Relaxed structures: TaNb5As2P4

A uniaxial stress strained TaNb5As2P4 along [001]. Positive strain is tensile. Indices refer to the conventional cell of the ordered crystal (Imm2). The atoms and the rest of the lattice relaxed, so that the only stress is the imposed one.

TaNb5As2P4 (Imm2), -1% uniaxial strain along [001], relaxed in PBEsol (VASP):
{"group": "Imm2", "cell": {"a": 3.346, "b": 3.382, "c": 33.897}, "sites": [["As", "2b", 0, 0.5, 0.5567], ["As", "2b", 0, 0.5, 0.8883], ["Nb", "2a", 0, 0, 0.4988], ["Nb", "2a", 0, 0, 0.8303], ["Nb", "2b", 0, 0.5, 0.086], ["Nb", "2b", 0, 0.5, 0.4176], ["Nb", "2b", 0, 0.5, 0.7489], ["P", "2a", 0, 0, 0.3044], ["P", "2a", 0, 0, 0.641], ["P", "2a", 0, 0, 0.9727], ["P", "2b", 0, 0.5, 0.2225], ["Ta", "2a", 0, 0, 0.1675]]}

TaNb5As2P4 (Imm2), -0.5% uniaxial strain along [001], relaxed in PBEsol (VASP):
{"group": "Imm2", "cell": {"a": 3.343, "b": 3.376, "c": 34.068}, "sites": [["As", "2a", 0, 0, 0.5567], ["As", "2a", 0, 0, 0.8882], ["Nb", "2a", 0, 0, 0.0861], ["Nb", "2a", 0, 0, 0.4177], ["Nb", "2a", 0, 0, 0.7489], ["Nb", "2b", 0, 0.5, 0.4988], ["Nb", "2b", 0, 0.5, 0.8304], ["P", "2a", 0, 0, 0.2225], ["P", "2b", 0, 0.5, 0.3043], ["P", "2b", 0, 0.5, 0.6409], ["P", "2b", 0, 0.5, 0.9726], ["Ta", "2b", 0, 0.5, 0.1676]]}

TaNb5As2P4 (Imm2), +0.5% uniaxial strain along [001], relaxed in PBEsol (VASP):
{"group": "Imm2", "cell": {"a": 3.335, "b": 3.366, "c": 34.411}, "sites": [["As", "2a", 0, 0, 0.5566], ["As", "2a", 0, 0, 0.8881], ["Nb", "2a", 0, 0, 0.0863], ["Nb", "2a", 0, 0, 0.4178], ["Nb", "2a", 0, 0, 0.749], ["Nb", "2b", 0, 0.5, 0.4989], ["Nb", "2b", 0, 0.5, 0.8304], ["P", "2a", 0, 0, 0.2224], ["P", "2b", 0, 0.5, 0.3041], ["P", "2b", 0, 0.5, 0.6409], ["P", "2b", 0, 0.5, 0.9725], ["Ta", "2b", 0, 0.5, 0.1677]]}

TaNb5As2P4 (Imm2), +1% uniaxial strain along [001], relaxed in PBEsol (VASP):
{"group": "Imm2", "cell": {"a": 3.332, "b": 3.361, "c": 34.582}, "sites": [["As", "2a", 0, 0, 0.5566], ["As", "2a", 0, 0, 0.888], ["Nb", "2a", 0, 0, 0.0864], ["Nb", "2a", 0, 0, 0.4179], ["Nb", "2a", 0, 0, 0.749], ["Nb", "2b", 0, 0.5, 0.499], ["Nb", "2b", 0, 0.5, 0.8304], ["P", "2a", 0, 0, 0.2223], ["P", "2b", 0, 0.5, 0.304], ["P", "2b", 0, 0.5, 0.6409], ["P", "2b", 0, 0.5, 0.9724], ["Ta", "2b", 0, 0.5, 0.1678]]}

TaNb5As2P4 (Imm2), +1% uniaxial strain along [001], other dimensions held, relaxed in PBEsol (VASP):
{"group": "Imm2", "cell": {"a": 3.339, "b": 3.371, "c": 34.582}, "sites": [["As", "2a", 0, 0, 0.5566], ["As", "2a", 0, 0, 0.8881], ["Nb", "2a", 0, 0, 0.0864], ["Nb", "2a", 0, 0, 0.4178], ["Nb", "2a", 0, 0, 0.749], ["Nb", "2b", 0, 0.5, 0.499], ["Nb", "2b", 0, 0.5, 0.8304], ["P", "2a", 0, 0, 0.2223], ["P", "2b", 0, 0.5, 0.304], ["P", "2b", 0, 0.5, 0.6409], ["P", "2b", 0, 0.5, 0.9725], ["Ta", "2b", 0, 0.5, 0.1678]]}
